Ag4C4N4Te3S (Pm)

This crystal was modelled from AgCNS (Pnnm) by replacing 75% of the S by Te in an ordered pattern.

r2SCAN: meta-GGA DFT (VASP), gave the structure
HSE06: hybrid DFT (VASP), at the r2SCAN geometry
PBEsol: plane-wave DFT (VASP), relaxed for itself
PET-MAD-S 1.6: machine-learned potential, relaxed for itself

Computing times, on virtual CPUs of a shared Intel Xeon server
Method | k-points | One run
r2SCAN (VASP) | 4×2×6 | 3.9 min on 4 CPUs
PBEsol (VASP) | 4×2×6 | 3.9 min on 2 CPUs
TPSS (VASP) | 4×2×6 | 6 min on 4 CPUs
M06-SX (VASP) | 2×1×3 | 2 min on 6 CPUs
HSE06 (VASP) | 2×1×3 | 2.5 min on 6 CPUs
PET-MAD-S 1.6 | n/a | under 1 s on 1 CPU
One run is the wall time to compute the 16-atom cell from scratch, at fixed geometry with those k-points, plus any analysis of its bands, orbitals and charges, which differs between methods.

Spin-orbit coupling is left out of the properties listed below, though the crystal holds Te. The formation energy's elemental references include diamond-cubic C and the S8 molecule.

Property | r2SCAN | HSE06 | PBEsol | PET-MAD-S 1.6
Band gap (eV) | 2.02 | 2.71 | 1.54 | n/a
Formation energy (eV/atom) | 0.304 | n/a | 0.391 | 0.304
Volume per atom (Å³) | 24.56 | n/a | 23.98 | 24.24
Harmonic-mean electron mass (m_e) | 0.734 | n/a | 0.542 | n/a
Harmonic-mean hole mass (m_e) | 0.53 | n/a | 0.45 | n/a

In r2SCAN the gap is direct; the valence edge is mainly Te p and Ag d.

At 0 K, PET-MAD-S 1.6 finds a vibration that is very soft or unstable. In r2SCAN it is unstable against its elements.

The crystal is monoclinic (Pm). Its primitive cell in extended XYZ format, in Å:
16
Lattice="7.5077 0.077 0 0.1297 11.4427 0 0 0 4.5753" pbc="T T T"
C 2.619 10.138 0
C 4.99 1.441 0
C 6.453 7.135 2.288
C 1.149 4.24 2.288
N 2.011 11.134 0
N 5.621 0.461 0
N 5.844 6.141 2.288
N 1.785 5.224 2.288
Te 3.676 8.393 0
Te 3.937 3.18 0
Te 7.481 8.883 2.288
S 0.299 2.825 2.288
Ag 1.391 1.87 0
Ag 6.15 9.731 0
Ag 5.282 4.008 2.288
Ag 2.413 7.354 2.288